Relaxed structures: MgO

One point defect at a time was put into MgO: Mg vacancy; O interstitial; H interstitial. The perfect cell has 48 atoms. Its lattice was held, and the atoms relaxed.

A neutral Mg vacancy in MgO (P63mc), 48-atom cell, spin-polarized, relaxed in PBEsol (VASP):
{"group": "R3", "cell": {"a": 11.435, "c": 15.047}, "sites": [["Mg", "3a", 0, 0, 0.0052], ["Mg", "3a", 0, 0, 0.6651], ["Mg", "9b", 0.0008, 0.8294, 0.1685], ["Mg", "9b", 0.0012, 0.8368, 0.4956], ["Mg", "9b", 0.0018, 0.334, 0.4983], ["Mg", "9b", 0.0021, 0.5039, 0.3332], ["Mg", "9b", 0.0028, 0.4974, 0.6646], ["Mg", "9b", 0.1661, 0.1647, 0.8339], ["Mg", "9b", 0.1669, 0.3394, 0.33], ["O", "3a", 0, 0, 0.1787], ["O", "3a", 0, 0, 0.534], ["O", "3a", 0, 0, 0.8716], ["O", "9b", 0.0003, 0.8318, 0.0348], ["O", "9b", 0.0011, 0.3367, 0.3664], ["O", "9b", 0.0012, 0.8151, 0.3659], ["O", "9b", 0.0013, 0.5015, 0.2009], ["O", "9b", 0.0022, 0.5002, 0.533], ["O", "9b", 0.1645, 0.1639, 0.7019], ["O", "9b", 0.1672, 0.3374, 0.1985]]}

A neutral O interstitial in MgO (P63mc), 48-atom cell, relaxed in PBEsol (VASP):
49
Lattice="6.6018 0 5.0157 -3.3009 5.7173 5.0157 -3.3009 -5.7173 5.0157" pbc="T T T"
Mg 1.639 -0.967 2.528
Mg -0.036 1.862 2.618
O -1.093 -0.628 4.111
O 1.701 -0.966 4.522
O 0.009 1.948 4.596
Mg 1.642 0.939 5.041
Mg -3.262 3.773 4.962
Mg -1.681 -4.746 5.056
Mg 0.069 -1.91 5.107
Mg -1.64 1.015 5.134
O -1.922 -1.085 5.275
O 4.961 0.989 6.899
O -3.26 3.775 6.926
O -1.685 -4.767 7.048
O 3.318 -1.9 7.012
O 1.662 0.944 7.033
O 0.004 3.828 7.033
O -3.388 -1.967 7.12
O 0.048 -1.915 7.085
O -1.645 1.007 7.118
Mg 4.993 -0.939 7.242
Mg -0.017 -3.822 7.531
Mg -1.675 -0.964 7.463
Mg 3.325 1.897 7.489
Mg 1.645 4.764 7.539
Mg 1.676 -0.952 7.565
Mg -3.311 1.926 7.578
Mg 0.028 1.922 7.551
O 3.278 -3.853 9.458
O -0.023 -3.813 9.52
O 1.598 -0.964 9.545
O -4.959 -0.918 9.532
O -1.68 -0.937 9.487
O 3.333 1.87 9.478
O -3.326 1.931 9.568
O 0.022 1.893 9.552
O 1.665 4.734 9.553
Mg 1.629 -4.776 9.953
Mg -3.309 -1.865 10.043
Mg -0.068 -1.901 10.014
Mg 1.68 0.94 10.036
Mg -1.657 0.95 10.009
Mg 0.007 3.787 10.028
Mg 3.044 -2.076 10.166
O -0.017 -1.9 12.028
O -1.661 0.945 12.027
O 1.669 0.962 12.022
Mg 0.004 1.904 12.497
Mg 1.618 -0.927 12.573

A neutral H interstitial in MgO (P63mc), 48-atom cell, relaxed in PBEsol (VASP):
49
Lattice="6.6018 0 5.0157 -3.3009 5.7173 5.0157 -3.3009 -5.7173 5.0157" pbc="T T T"
Mg -0.003 1.891 2.555
H -2.014 -1.182 3.716
O 1.605 -0.937 4.443
O -0.018 1.899 4.539
O -1.71 -0.995 4.64
Mg -3.198 3.735 4.86
Mg -1.641 -4.738 5.022
Mg 1.641 0.946 5.021
Mg 0.041 -1.924 5.052
Mg -1.655 0.98 5.064
Mg 0.019 3.805 5.069
Mg -3.405 -1.966 5.175
Mg 5.02 -0.912 6.704
O 3.331 -1.856 6.935
O 4.99 1.01 6.864
O -3.259 3.775 6.879
O -1.657 -4.743 7.005
O 0.003 -1.872 7.019
O -1.653 0.929 7.027
O 1.652 0.933 7.005
O -3.285 -1.909 7.11
O 0.014 3.804 7.085
Mg -0.032 -3.774 7.535
Mg -3.284 1.919 7.539
Mg 0.005 1.871 7.535
Mg 3.322 1.862 7.466
Mg -1.671 4.777 7.469
Mg 1.676 -0.957 7.555
Mg -4.921 -0.913 7.564
Mg -1.638 -0.948 7.62
Mg 1.657 4.773 7.568
O 3.323 1.837 9.447
O -0.044 -3.765 9.523
O 3.352 -3.758 9.464
O -4.898 -0.925 9.541
O -3.279 1.92 9.533
O -0.005 1.871 9.532
O 1.65 -0.974 9.553
O -1.644 -0.941 9.605
O 1.668 4.771 9.631
Mg 1.663 -4.646 9.859
Mg -0.082 3.782 9.912
Mg 1.666 0.945 10.028
Mg -0.008 -1.885 10.11
Mg -1.654 0.956 10.105
O 1.679 0.967 12.014
O 0.018 -1.896 12.124
O -1.645 0.981 12.128
Mg 0.054 1.961 12.498
